Relaxed structures: Ca2VO3

One point defect at a time was put into Ca2VO3: Ca vacancy; V-on-Ca antisite. The perfect cell has 36 atoms. Its lattice was held, and the atoms relaxed.

Ca2VO3 (Immm), spin-polarized, relaxed in r2SCAN+D3(BJ):
{"group": "Immm", "cell": {"a": 3.244, "b": 4.605, "c": 9.701}, "sites": [["Ca", "4i", 0, 0, 0.3337], ["O", "2d", 0, 0.5, 0], ["O", "4j", 0, 0.5, 0.347], ["V", "2a", 0, 0, 0]]}

A neutral Ca vacancy in Ca2VO3 (Immm), 36-atom cell, spin-polarized, relaxed in HSE06:
35
Lattice="-4.9002 -2.3182 4.8827 -4.9002 -2.3182 -4.8827 -0.0001 -9.2725 0" pbc="T T T"
O -4.891 -4.575 -4.86
O -4.836 -9.063 -4.816
Ca -4.887 -11.577 -1.608
Ca -8.18 -6.969 -1.608
Ca -4.841 -6.94 -1.616
Ca -1.633 -2.318 -1.604
O -8.219 -9.299 -1.506
O -4.848 -9.247 -1.506
O -8.186 -4.638 -1.495
O -4.881 -4.635 -1.495
O -1.73 -9.343 -1.37
O -1.537 -4.566 -1.37
O -6.535 -11.567 -0.006
V -6.534 -9.273 -0.048
V -3.216 -9.095 -0.034
O -6.532 -6.978 -0.006
V -0.051 -4.813 -0.034
V -6.534 -4.636 0.013
V -3.253 -4.614 0.014
O -3.276 -2.379 0.023
V -0.014 -0.023 0.014
O -3.331 -7.164 0.066
O -4.687 -9.31 1.269
O -8.381 -9.236 1.269
O -1.659 -9.252 1.48
Ca -1.633 -6.954 1.545
O -4.905 -4.651 1.505
O -1.608 -4.657 1.48
O -8.162 -4.622 1.505
Ca -1.633 -2.318 1.616
Ca -8.099 -11.504 1.676
Ca -4.933 -11.543 1.655
Ca -8.134 -7.002 1.655
Ca -4.969 -7.041 1.676
Ca -3.326 -9.287 3.267

A neutral Ca vacancy in Ca2VO3 (Immm), 36-atom cell, spin-polarized, relaxed in PBEsol:
35
Lattice="-4.8247 -2.2889 4.8252 -4.8247 -2.2889 -4.8252 -0.0001 -9.1556 0" pbc="T T T"
V -4.835 -11.375 -4.803
O -4.789 -9.091 -4.78
O -4.817 -4.35 -4.795
Ca -3.193 -4.618 -3.187
Ca -4.781 -6.843 -1.621
Ca -4.799 -2.282 -1.586
Ca -1.608 -2.289 -1.564
O -8.098 -9.196 -1.461
O -4.768 -9.116 -1.461
O -8.044 -4.578 -1.455
O -4.821 -4.578 -1.455
O -1.673 -9.182 -1.348
O -1.544 -4.552 -1.348
V -6.433 -9.156 -0.058
O -6.434 -11.421 -0.009
V -3.129 -8.838 -0.046
O -6.431 -6.89 -0.009
O -3.252 -6.932 0.045
V -0.088 -4.895 -0.046
V -6.433 -4.578 0.016
V -3.206 -4.647 0.022
O -3.225 -2.517 0.03
O -4.608 -9.18 1.209
O -8.258 -9.131 1.209
O -1.627 -9.127 1.447
O -1.59 -4.606 1.447
O -8.015 -4.552 1.475
O -4.851 -4.604 1.475
Ca -4.848 -11.404 1.638
Ca -1.608 -6.867 1.595
Ca -1.608 -2.289 1.597
Ca -7.965 -11.37 1.672
Ca -4.901 -6.941 1.672
Ca -3.261 -9.18 3.204
Ca -3.242 -4.585 3.239

A neutral Ca vacancy in Ca2VO3 (Immm), 36-atom cell, spin-polarized, relaxed in r2SCAN:
35
Lattice="-4.8899 -2.3144 4.8726 -4.8899 -2.3144 -4.8726 -0.0001 -9.2575 0" pbc="T T T"
V -4.901 -11.573 -4.856
O -4.833 -9.085 -4.813
O -4.881 -4.531 -4.848
Ca -3.227 -4.675 -3.216
Ca -4.875 -11.559 -1.607
Ca -8.165 -6.956 -1.607
Ca -4.837 -6.925 -1.622
Ca -1.63 -2.314 -1.597
O -8.197 -9.288 -1.502
O -4.843 -9.227 -1.502
O -8.164 -4.63 -1.486
O -4.876 -4.627 -1.486
O -1.715 -9.314 -1.368
O -1.545 -4.572 -1.368
O -6.522 -11.55 -0.007
V -6.52 -9.258 -0.05
V -3.201 -9.049 -0.039
O -6.518 -6.965 -0.007
V -0.059 -4.837 -0.039
V -6.52 -4.629 0.014
V -3.249 -4.628 0.016
O -3.269 -2.412 0.025
O -3.317 -7.115 0.059
O -4.679 -9.289 1.258
O -8.361 -9.226 1.258
O -1.651 -9.235 1.477
O -1.61 -4.651 1.477
O -8.139 -4.611 1.5
O -4.901 -4.647 1.5
Ca -1.63 -6.943 1.564
Ca -1.63 -2.314 1.616
Ca -8.079 -11.49 1.678
Ca -4.923 -11.526 1.657
Ca -4.961 -7.025 1.678
Ca -3.313 -9.276 3.25

A neutral Ca vacancy in Ca2VO3 (Immm), 36-atom cell, spin-polarized, relaxed in r2SCAN+D3(BJ):
35
Lattice="-4.8666 -2.3027 4.8506 -4.8666 -2.3027 -4.8506 -0.0001 -9.2107 0" pbc="T T T"
V -4.876 -11.511 -4.834
O -4.814 -9.044 -4.794
O -4.857 -4.523 -4.826
Ca -3.208 -4.653 -3.197
Ca -4.853 -11.501 -1.603
Ca -4.81 -6.89 -1.618
Ca -1.622 -2.303 -1.593
O -8.157 -9.24 -1.495
O -4.821 -9.182 -1.495
O -8.125 -4.608 -1.479
O -4.852 -4.603 -1.479
O -1.7 -9.261 -1.366
O -1.544 -4.555 -1.366
O -6.493 -11.494 -0.009
V -6.489 -9.211 -0.047
V -3.186 -9.011 -0.039
O -6.485 -6.928 -0.009
V -0.059 -4.805 -0.039
V -6.489 -4.605 0.012
V -3.235 -4.607 0.016
O -3.254 -2.386 0.024
O -3.297 -7.074 0.056
O -8.313 -9.181 1.257
O -4.665 -9.24 1.257
O -1.643 -9.191 1.471
O -8.1 -4.588 1.493
O -4.877 -4.622 1.493
O -1.602 -4.626 1.471
Ca -1.622 -6.908 1.561
Ca -1.622 -2.303 1.613
Ca -4.903 -11.466 1.654
Ca -8.04 -11.433 1.671
Ca -4.937 -6.989 1.671
Ca -3.301 -9.229 3.233
Ca -3.258 -4.618 3.248

A neutral V-on-Ca antisite in Ca2VO3 (Immm), 36-atom cell, spin-polarized, relaxed in HSE06:
36
Lattice="-4.9002 -2.3182 4.8827 -4.9002 -2.3182 -4.8827 -0.0001 -9.2725 0" pbc="T T T"
V -4.9 -2.318 -4.879
Ca -4.908 -11.588 -1.615
Ca -8.159 -6.957 -1.615
Ca -4.863 -6.951 -1.623
V -1.633 -6.954 -1.598
Ca -1.633 -2.318 -1.613
O -8.18 -9.278 -1.507
O -4.887 -9.267 -1.507
O -1.635 -9.183 -1.493
O -1.632 -4.726 -1.493
O -8.171 -4.639 -1.499
O -4.896 -4.633 -1.499
O -0.069 -6.963 -0.063
O -3.198 -6.946 -0.063
O -6.547 -11.594 -0.004
V -6.534 -9.273 -0.001
V -3.248 -9.243 -0.018
O -6.52 -6.951 -0.004
V -0.018 -4.666 -0.018
V -6.534 -4.636 0.004
V -3.267 -4.637 0.003
O -3.266 -2.3 0
O -0.001 -2.336 0
O -1.642 -9.271 1.498
O -8.161 -4.634 1.514
O -4.906 -4.638 1.514
O -1.625 -4.638 1.498
Ca -8.163 -11.568 1.618
Ca -4.922 -11.561 1.631
O -8.093 -9.28 1.555
O -4.974 -9.265 1.555
Ca -8.145 -6.984 1.631
Ca -4.905 -6.977 1.618
Ca -1.633 -6.954 1.592
Ca -1.633 -2.318 1.624
Ca -3.304 -9.276 3.26

A neutral V-on-Ca antisite in Ca2VO3 (Immm), 36-atom cell, spin-polarized, relaxed in PBEsol:
36
Lattice="-4.8247 -2.2889 4.8252 -4.8247 -2.2889 -4.8252 -0.0001 -9.1556 0" pbc="T T T"
O -4.822 -4.607 -4.821
V -4.815 -2.311 -4.813
Ca -6.433 -4.578 -3.209
Ca -4.833 -11.44 -1.606
Ca -8.033 -6.871 -1.606
Ca -4.782 -6.861 -1.62
V -1.608 -6.867 -1.57
Ca -1.608 -2.289 -1.601
O -8.06 -9.165 -1.461
O -4.806 -9.147 -1.461
O -8.044 -4.583 -1.452
O -4.821 -4.573 -1.452
O -1.611 -9.047 -1.441
O -1.606 -4.686 -1.441
O -0.088 -6.902 -0.079
O -3.129 -6.832 -0.079
O -6.45 -11.449 -0.01
V -6.433 -9.156 -0.015
V -3.196 -9.115 -0.021
O -6.416 -6.863 -0.01
V -6.433 -4.578 0.004
V -3.226 -4.555 0.012
V -0.02 -4.618 -0.021
O -3.219 -2.26 0.004
O -1.616 -9.154 1.45
O -1.6 -4.579 1.45
O -7.933 -9.165 1.522
O -4.933 -9.146 1.522
O -8.033 -4.58 1.468
O -4.833 -4.576 1.468
Ca -8.043 -11.423 1.598
Ca -4.854 -11.411 1.623
Ca -8.012 -6.9 1.623
Ca -4.823 -6.889 1.598
Ca -1.608 -6.867 1.591
Ca -3.26 -9.162 3.205

A neutral V-on-Ca antisite in Ca2VO3 (Immm), 36-atom cell, spin-polarized, relaxed in r2SCAN:
36
Lattice="-4.8899 -2.3144 4.8726 -4.8899 -2.3144 -4.8726 -0.0001 -9.2575 0" pbc="T T T"
O -4.89 -4.649 -4.871
V -4.888 -2.321 -4.866
Ca -6.52 -4.629 -3.246
Ca -4.898 -11.569 -1.617
Ca -8.142 -6.946 -1.617
Ca -4.851 -6.939 -1.627
V -1.63 -6.943 -1.596
Ca -1.63 -2.314 -1.613
O -8.164 -9.264 -1.498
O -4.876 -9.251 -1.498
O -1.633 -9.164 -1.481
O -1.627 -4.722 -1.481
O -8.155 -4.632 -1.489
O -4.885 -4.625 -1.489
O -0.073 -6.959 -0.067
O -3.187 -6.928 -0.067
O -6.535 -11.576 -0.006
V -6.52 -9.258 -0.007
V -3.243 -9.227 -0.017
O -6.505 -6.939 -0.006
V -0.017 -4.659 -0.017
V -6.52 -4.629 0.003
V -3.262 -4.622 0.006
O -3.26 -2.294 0.002
O -8.067 -9.265 1.547
O -1.639 -9.256 1.488
O -4.973 -9.25 1.547
O -8.143 -4.628 1.504
O -4.897 -4.629 1.504
O -1.621 -4.63 1.488
Ca -8.148 -11.55 1.615
Ca -4.914 -11.542 1.633
Ca -8.126 -6.973 1.633
Ca -4.892 -6.965 1.615
Ca -1.63 -6.943 1.597
Ca -3.299 -9.262 3.246

A neutral V-on-Ca antisite in Ca2VO3 (Immm), 36-atom cell, spin-polarized, relaxed in r2SCAN+D3(BJ):
36
Lattice="-4.8666 -2.3027 4.8506 -4.8666 -2.3027 -4.8506 -0.0001 -9.2107 0" pbc="T T T"
O -4.866 -4.626 -4.848
V -4.865 -2.311 -4.844
Ca -6.489 -4.605 -3.229
Ca -4.875 -11.51 -1.612
Ca -8.103 -6.911 -1.612
Ca -4.828 -6.903 -1.622
V -1.622 -6.908 -1.592
Ca -1.622 -2.303 -1.607
O -8.125 -9.217 -1.491
O -4.853 -9.205 -1.491
O -1.627 -9.119 -1.474
O -1.618 -4.698 -1.474
O -8.116 -4.609 -1.482
O -4.862 -4.602 -1.482
O -3.172 -6.891 -0.067
O -0.073 -6.925 -0.067
O -6.504 -11.518 -0.007
V -6.489 -9.211 -0.009
V -3.23 -9.181 -0.015
O -6.474 -6.904 -0.007
V -6.489 -4.605 0.003
V -3.246 -4.597 0.007
V -0.014 -4.635 -0.015
O -3.245 -2.282 0.003
O -8.027 -9.218 1.539
O -4.951 -9.203 1.539
O -1.632 -9.21 1.482
O -8.105 -4.605 1.497
O -4.873 -4.606 1.497
O -1.612 -4.606 1.482
Ca -8.111 -11.493 1.608
Ca -4.892 -11.485 1.627
Ca -8.086 -6.936 1.627
Ca -4.867 -6.929 1.608
Ca -1.622 -6.908 1.593
Ca -3.283 -9.215 3.229
